Computed properties of HfReS2Te2 (P3m1)

This crystal was derived from MoReS2Te2 (P3m1; itself made from MoS2 by substitution) by replacing Mo by Hf.

How was it computed?
VASP relaxed the cell in PBE+D3(BJ), with PBE PAW potentials (S, Te, Hf_pv, Re), a 450 eV cutoff, Gaussian smearing of 0.1 eV.

Computing times, on virtual CPUs of a shared server
Method | k-points | One run
PBE+D3(BJ) (VASP) | 14×14×3 | 3 min on 1 CPU
One run is the wall time to compute the 6-atom cell from scratch, at fixed geometry with those k-points, plus any analysis of its bands, orbitals and charges, which differs between methods.

A machine-learned potential finds that this structure, once disturbed, distorts and gains at least 18 meV per atom. The density of states is a broadened average over interpolated bands, and can be 20% or more from the value at the Fermi level itself. The formation energy's elemental references include the S8 molecule.

Where are the atoms?
Trigonal, P3m1 (No. 156), with a = 3.503 Å, c = 12.697 Å
S 1a (0, 0, 0.3857), 1b (1/3, 2/3, 0.8631)
Hf 1b (1/3, 2/3, 0.2683)
Te 1b (1/3, 2/3, 0.6179), 1a (0, 0, 0.1059)
Re 1a (0, 0, 0.7590)

What does the calculation predict?
Property | PBE+D3(BJ)
Formation energy (eV/atom) | −0.551
Volume per atom (Å³) | 22.49
Density of states at E_F (states/eV per atom) | 0.76

It has no band gap in PBE+D3(BJ), and the states at the Fermi level are mainly Re d and Hf d.